Tetragonal CsRbSnI4Br2 from first principles

This crystal was built from CsRbSnI6 (F-43m; itself made from Cs2SnI6 by substitution) by replacing 33.3% of the I by Br in an ordered pattern.

Method
The geometry is from PBEsol (GPAW, 550 eV cutoff) under symmetry constraints. Single-point runs followed with the hybrid HSE06 (VASP). Values from the machine-learned potential PET-OMAD-S follow a separate relaxation.

Computing times, on virtual CPUs of a shared server
Method | k-points | One run
PBEsol (GPAW) | 4×4×4 | 3.2 min on 2 CPUs
HSE06 (VASP) | 2×2×2 | not given
PET-OMAD-S | n/a | under 1 s on 1 CPU
One run is the wall time to compute the 9-atom cell from scratch, at fixed geometry with those k-points, plus any analysis of its bands, orbitals and charges, which differs between methods.

Spin-orbit coupling is left out of the properties listed below, though the crystal holds I. The formation energy's elemental references include the Br2 molecule and the I2 molecule.

Structure
The crystal is tetragonal, I-4m2 (No. 119), with a = 8.066 Å, c = 11.056 Å. Its sites are Rb 2d (1/2, 0, 1/4); Sn 2a (0, 0, 0); Br 4e (0, 0, 0.2387); I 8g (0.250, 0.250, 0); Cs 2c (0, 1/2, 1/4). Sn has 2 Br at 2.64 and 4 I at 2.86 Å.

Properties
Property | PBEsol | HSE06 | PET-OMAD-S
Band gap (eV) | 0.10 | 0.99 | n/a
Formation energy (eV/atom) | −1.206 | n/a | −1.149
Volume per atom (Å³) | 39.96 | n/a | 39.78

The PBEsol gap is so narrow that the bands may be crossed or inverted.

Stability
At 0 K, PBEsol finds a vibration that is very soft or unstable.